Relaxed structures: Sc3Ni4P4

One point defect at a time was put into Sc3Ni4P4: P vacancy (9-fold site); P vacancy (6-fold site); Ni-on-Sc antisite (6-fold site). The perfect cell has 33 atoms. Its lattice was held, and the atoms relaxed.

Sc3Ni4P4 (C2/m), relaxed in r2SCAN:
{"group": "C2/m", "cell": {"a": 7.349, "b": 12.346, "c": 3.761, "beta": 120.78}, "sites": [["Ni", "8j", 0.1975, 0.1737, 0.6976], ["P", "4g", 0, 0.2174, 0], ["P", "4i", 0.1979, 0.5, 0.1982], ["Sc", "2a", 0, 0, 0], ["Sc", "4h", 0, 0.3746, 0.5]]}

Sc3Ni4P4 (C2/m), relaxed in PBEsol:
{"group": "C2/m", "cell": {"a": 7.291, "b": 12.273, "c": 3.737, "beta": 120.83}, "sites": [["Ni", "8j", 0.1975, 0.1737, 0.6976], ["P", "4g", 0, 0.2174, 0], ["P", "4i", 0.1964, 0.5, 0.1967], ["Sc", "2a", 0, 0, 0], ["Sc", "4h", 0, 0.3752, 0.5]]}

A neutral P vacancy (9-fold site) in Sc3Ni4P4 (C2/m), 33-atom cell, relaxed in r2SCAN:
32
Lattice="-1.8804 -3.157 -6.173 1.8804 3.157 -6.173 7.5215 -6.314 0" pbc="T T T"
Sc 3.801 -3.095 -10.825
Ni 5.652 -5.099 -10.204
Ni 1.872 -1.245 -10.186
P -0.009 -0.015 -9.656
P 1.891 -3.178 -8.859
P 5.643 -3.19 -8.865
Ni 3.768 -4.413 -8.538
Ni 7.517 -4.432 -8.347
Ni -0.011 -1.901 -8.331
Ni 3.767 -1.943 -8.269
Sc 5.6 -6.316 -7.713
Sc 1.887 0.005 -7.711
P 3.751 -7.495 -6.173
P 7.469 -5.05 -6.173
Sc 9.362 -3.165 -6.173
Sc 1.88 -3.109 -6.173
Sc 5.682 -3.104 -6.173
P -0.011 -1.274 -6.173
P 3.781 -1.254 -6.173
P 3.794 1.303 -6.173
Sc 5.6 -6.316 -4.633
Sc 1.887 0.005 -4.635
Ni 3.767 -1.943 -4.077
Ni 7.517 -4.432 -3.999
Ni -0.011 -1.901 -4.015
Ni 3.768 -4.413 -3.808
P 1.891 -3.178 -3.487
P 5.643 -3.19 -3.481
P -0.009 -0.015 -2.69
Ni 1.872 -1.245 -2.159
Ni 5.652 -5.099 -2.141
Sc 3.801 -3.095 -1.521

A neutral P vacancy (9-fold site) in Sc3Ni4P4 (C2/m), 33-atom cell, relaxed in PBEsol:
32
Lattice="-1.8683 -3.1302 -6.1365 1.8683 3.1302 -6.1365 7.4733 -6.2604 0" pbc="T T T"
Sc 3.78 -3.073 -10.768
Ni 5.612 -5.058 -10.147
Ni 1.863 -1.236 -10.127
P -0.009 -0.017 -9.6
P 5.607 -3.161 -8.812
P 1.878 -3.146 -8.806
Ni 3.744 -4.373 -8.462
Ni 7.469 -4.397 -8.296
Ni -0.011 -1.889 -8.277
Ni 3.745 -1.919 -8.224
Sc 5.561 -6.262 -7.658
Sc 1.873 0.005 -7.657
P 3.727 -7.431 -6.137
P 7.423 -5.022 -6.137
Sc 1.872 -3.082 -6.137
Sc 5.64 -3.081 -6.137
Sc 9.303 -3.141 -6.137
P -0.014 -1.252 -6.137
P 3.759 -1.218 -6.137
P 3.768 1.278 -6.137
Sc 5.561 -6.262 -4.615
Sc 1.873 0.005 -4.616
Ni 7.469 -4.397 -3.978
Ni -0.011 -1.889 -3.996
Ni 3.745 -1.919 -4.049
Ni 3.744 -4.373 -3.811
P 5.607 -3.161 -3.461
P 1.878 -3.146 -3.467
P -0.009 -0.017 -2.673
Ni 5.612 -5.058 -2.126
Ni 1.863 -1.236 -2.146
Sc 3.78 -3.073 -1.505

A neutral P vacancy (6-fold site) in Sc3Ni4P4 (C2/m), 33-atom cell, relaxed in r2SCAN:
32
Lattice="-1.8804 -3.157 -6.173 1.8804 3.157 -6.173 7.5215 -6.314 0" pbc="T T T"
Sc 3.781 -3.149 -10.797
Ni 5.643 -5.06 -10.176
Ni 1.885 -1.244 -10.199
P 7.491 -6.336 -9.675
P 1.901 -3.171 -8.86
P 5.641 -3.157 -8.851
Ni 7.533 -4.487 -8.333
Ni 3.78 -4.296 -8.262
Ni 0.018 -1.914 -8.331
Ni 3.749 -1.827 -8.333
Sc 5.541 -6.328 -7.8
Sc 1.88 0 -7.731
P 3.751 -7.598 -6.171
P 7.488 -5.092 -6.174
P 3.771 -5.03 -6.171
Sc 9.383 -3.178 -6.169
Sc 1.9 -3.136 -6.169
P -0.01 -1.257 -6.186
P 3.794 -1.222 -6.174
P 3.771 1.257 -6.185
Sc 5.641 -3.157 -6.099
Sc 5.62 -6.322 -4.624
Sc 1.88 0 -4.624
Ni 3.759 -4.411 -4.003
Ni 7.519 -4.444 -4.015
Ni -0.005 -1.913 -4.026
Ni 3.763 -1.87 -4.015
P 1.911 -3.135 -3.502
P 7.501 -6.299 -2.687
Ni 1.863 -1.243 -2.158
Ni 5.622 -5.175 -2.089
Sc 3.861 -3.143 -1.627

A neutral P vacancy (6-fold site) in Sc3Ni4P4 (C2/m), 33-atom cell, relaxed in PBEsol:
32
Lattice="-1.8683 -3.1302 -6.1365 1.8683 3.1302 -6.1365 7.4733 -6.2604 0" pbc="T T T"
Sc 3.756 -3.116 -10.738
Ni 5.596 -5.018 -10.119
Ni 1.874 -1.233 -10.138
P 7.442 -6.28 -9.621
P 1.889 -3.144 -8.807
P 5.605 -3.13 -8.798
Ni 7.482 -4.439 -8.28
Ni 0.016 -1.897 -8.283
Ni 3.728 -1.821 -8.28
Ni 3.755 -4.277 -8.225
Sc 5.515 -6.275 -7.74
Sc 1.868 0 -7.675
P 3.725 -7.515 -6.136
P 7.44 -5.054 -6.136
P 3.748 -5.006 -6.136
Sc 9.321 -3.151 -6.133
Sc 1.889 -3.11 -6.133
Sc 5.605 -3.13 -6.06
P -0.011 -1.24 -6.149
P 3.77 -1.206 -6.136
P 3.748 1.24 -6.149
Sc 5.586 -6.274 -4.602
Sc 1.868 0 -4.605
Ni 3.746 -4.373 -3.982
Ni 7.46 -4.402 -3.991
Ni -0.005 -1.897 -4.001
Ni 3.749 -1.858 -3.991
P 1.899 -3.111 -3.484
P 7.452 -6.247 -2.671
Ni 5.586 -5.113 -2.088
Ni 1.852 -1.233 -2.146
Sc 3.826 -3.115 -1.604

A neutral Ni-on-Sc antisite (6-fold site) in Sc3Ni4P4 (C2/m), 33-atom cell, relaxed in r2SCAN:
33
Lattice="-1.8804 -3.157 -6.173 1.8804 3.157 -6.173 7.5215 -6.314 0" pbc="T T T"
Sc 3.754 -3.176 -10.821
Ni 5.606 -5.095 -10.183
Ni 1.88 -1.25 -10.229
P -0.004 -0.01 -9.707
P 1.878 -3.175 -8.881
P 5.628 -3.177 -8.87
Ni 0.006 -1.902 -8.4
Ni 7.508 -4.452 -8.349
Ni 3.749 -4.432 -8.33
Ni 3.757 -1.937 -8.333
Sc 5.625 -6.378 -7.727
Sc 1.881 0.001 -7.734
P 3.781 -7.635 -6.18
P 3.746 -5.112 -6.195
P 7.556 -5.134 -6.198
Sc 1.877 -3.168 -6.194
Sc 5.626 -3.193 -6.186
P -0.039 -1.281 -6.205
P 3.775 -1.263 -6.19
P 3.704 1.236 -6.202
Ni 5.65 -8.738 -5.643
Sc 1.88 0.009 -4.663
Sc 5.63 -6.292 -4.612
Ni 3.74 -4.417 -4.06
Ni 7.525 -4.442 -4.033
Ni 0.023 -1.897 -4.001
Ni 3.758 -1.927 -4.042
P 1.877 -3.182 -3.51
P 5.63 -3.196 -3.505
P -0.001 -0.025 -2.673
Ni 5.623 -5.109 -2.152
Ni 1.886 -1.256 -2.178
Sc 3.755 -3.19 -1.567

A neutral Ni-on-Sc antisite (6-fold site) in Sc3Ni4P4 (C2/m), 33-atom cell, relaxed in PBEsol:
33
Lattice="-1.8683 -3.1302 -6.1365 1.8683 3.1302 -6.1365 7.4733 -6.2604 0" pbc="T T T"
Sc 3.727 -3.144 -10.764
Ni 1.865 -1.239 -10.169
Ni 5.575 -5.043 -10.125
P -0.005 -0.007 -9.652
P 1.866 -3.141 -8.828
P 5.594 -3.148 -8.819
Ni 3.724 -4.39 -8.279
Ni 7.46 -4.411 -8.303
Ni 0.002 -1.886 -8.342
Ni 3.735 -1.917 -8.284
Sc 5.593 -6.311 -7.672
Sc 1.866 -0.011 -7.679
P 3.723 -5.07 -6.154
P 7.524 -5.071 -6.16
Sc 1.868 -3.137 -6.154
P -0.05 -1.274 -6.162
P 3.752 -1.244 -6.151
P 3.664 1.231 -6.164
P 3.765 -7.554 -6.142
Sc 5.591 -3.164 -6.146
Ni 5.606 -8.772 -5.669
Sc 5.6 -6.249 -4.601
Sc 1.865 0.001 -4.64
Ni 3.72 -4.38 -4.029
Ni 7.477 -4.399 -4.011
Ni 0.014 -1.879 -3.978
Ni 3.735 -1.908 -4.015
P 1.865 -3.152 -3.486
P 5.596 -3.163 -3.48
P -0.002 -0.019 -2.643
Ni 1.878 -1.246 -2.164
Ni 5.588 -5.059 -2.142
Sc 3.73 -3.158 -1.545
